Relaxed structures: AlGa3O6

In AlGa3O6, one Al atom in 4 was replaced by Mg, Zr or In. All runs used one cell of 40 atoms, in which the atoms and the lattice relaxed.

Zr substituting for Al in AlGa3O6 (R3), 1 in 4, relaxed in PBEsol:
{"group": "R3", "cell": {"a": 10.038, "c": 13.53}, "sites": [["Al", "9b", 0.1675, 0.8318, 0.4823], ["Ga", "3a", 0, 0, 0.3658], ["Ga", "3a", 0, 0, 0.6472], ["Ga", "3a", 0, 0, 0.8557], ["Ga", "9b", 0.0079, 0.5014, 0.3562], ["Ga", "9b", 0.1663, 0.8317, 0.9766], ["Ga", "9b", 0.1715, 0.3443, 0.1901], ["O", "9b", 0.0044, 0.1574, 0.2521], ["O", "9b", 0.0142, 0.8266, 0.0784], ["O", "9b", 0.0155, 0.3391, 0.0854], ["O", "9b", 0.0179, 0.6826, 0.5785], ["O", "9b", 0.0228, 0.1827, 0.5811], ["O", "9b", 0.1578, 0.1488, 0.7496], ["O", "9b", 0.1601, 0.674, 0.0845], ["O", "9b", 0.1644, 0.4813, 0.5813], ["Zr", "3a", 0, 0, 0.1432]]}
